Computed properties of HgZn5SeTe5 (P3m1)

This crystal was modelled from CdZn5STe5 (P3m1; itself made from ZnTe by substitution) by replacing S by Se, then replacing Cd by Hg.

Method
We optimised the atoms and lattice with plane-wave PBEsol in our DFT code, keeping the symmetry. We then ran the hybrid HSE06@PBE (GPAW) on the result. For comparison we relaxed it with the machine-learned potential PET-MAD-S 1.6.

Computing times, on virtual CPUs of a shared Intel Xeon (Granite Rapids) server
Method | k-points | One run
PBEsol (our DFT code) | 7×7×1 | 89 s on 1 CPU
HSE06@PBE (GPAW) | 4×4×1 | not given
PET-MAD-S 1.6 | n/a | under 1 s on 1 CPU
One run is the wall time to compute the 12-atom cell from scratch, at fixed geometry with those k-points, plus any analysis of its bands, orbitals and charges, which differs between methods.

Spin-orbit coupling is left out of the properties listed below, though the crystal holds Hg and Te.

Properties
Band gap (eV): PBEsol gives 0.04, HSE06@PBE gives 0.80
Formation energy (eV/atom): PBEsol gives −0.366, PET-MAD-S 1.6 gives −0.542
Volume per atom (Å³): PBEsol gives 28.00, PET-MAD-S 1.6 gives 28.63
Bulk modulus (GPa): PBEsol gives 49, PET-MAD-S 1.6 gives 47
Shear modulus (GPa): PBEsol gives 18, PET-MAD-S 1.6 gives 22

The PBEsol gap is so narrow that the bands may be crossed or inverted.

Stability
At 0 K, PBEsol finds no imaginary vibration at the zone centre.

Structure
The crystal is trigonal, P3m1 (No. 156), with a = 4.278 Å, c = 21.197 Å. Its sites are Se 1b (1/3, 2/3, 0.1199); Zn 1b (1/3, 2/3, 0.0044), 1c (2/3, 1/3, 0.1513), 1c (2/3, 1/3, 0.5054), 1b (1/3, 2/3, 0.6718), 1c (2/3, 1/3, 0.8379); Hg 1b (1/3, 2/3, 0.3333); Te 1c (2/3, 1/3, 0.2754), 1b (1/3, 2/3, 0.4637), 1c (2/3, 1/3, 0.6295), 1b (1/3, 2/3, 0.7957), 1c (2/3, 1/3, 0.9618).